CuPdAg4 (C2/m)

CuPdAg4 was built from AuAg2 (Immm) by replacing 50% of the Au by Cu in an ordered pattern, then replacing Au by Pd.

How was it computed?
The geometry is from r2SCAN (our DFT code, 500 eV cutoff) under symmetry constraints. Values from the hybrid HSE06 (our DFT code), PBEsol (our DFT code) and the machine-learned potential PET-MAD-S 1.6 follow a separate relaxation.

Computing times, on virtual CPUs of a shared AMD EPYC server
Method | k-points | One run
r2SCAN (our DFT code) | 9×9×8 | 96 s on 1 CPU
PBEsol (our DFT code) | 9×9×8 | 69 s on 1 CPU
MS-B86bl (VASP) | 9×9×8 | not given
r2SCAN+SOC (our DFT code) | 9×9×8 | 1.9 min on 2 CPUs
HSE06 (our DFT code) | 7×7×7 | 55 s on 6 CPUs
HISS (our DFT code) | 7×7×7 | 59 s on 6 CPUs
PET-MAD-S 1.6 | n/a | under 1 s on 1 CPU
One run is the wall time to compute the 6-atom cell from scratch, at fixed geometry with those k-points, plus any analysis of its bands, orbitals and charges, which differs between methods.

HSE06 tends to make a metal's bands too wide and its moments too large, so a GGA is often nearer to measurement. The density of states is a broadened average over interpolated bands, and can be 20% or more from the value at the Fermi level itself.

Where are the atoms?
The crystal is monoclinic (C2/m). Its primitive cell in POSCAR format:
CuPdAg4
1.0
-1.4186 -1.9884 -4.2635
-1.4186 -1.9884 4.2635
-2.8119 3.9591 0
Ag Cu Pd
4 1 1
Direct
0.163 0.837 0.5
0.6652 0.3348 0
0.3348 0.6652 0
0.837 0.163 0.5
0 0 0
0.5 0.5 0.5

What is known of its stability?
At 0 K, r2SCAN finds no imaginary vibration at the zone centre.

What does the calculation predict?
Property | r2SCAN | HSE06 | PBEsol | PET-MAD-S 1.6
Formation energy (eV/atom) | 0.006 | −0.034 | 0.012 | 0.004
Volume per atom (Å³) | 15.93 | 16.33 | 15.44 | 16.05
Bulk modulus (GPa) | n/a | 103 | 137 | 103
Density of states at E_F (states/eV per atom) | 0.28 | 0.26 | 0.31 | n/a
Shear modulus (GPa) | n/a | n/a | 38 | 42
Debye temperature from elasticity (K) | n/a | n/a | 252 | 267
Highest phonon at Γ (cm⁻¹) | 195 | 186 | 206 | 193

It has no band gap in r2SCAN. It has none in HSE06 or HISS either.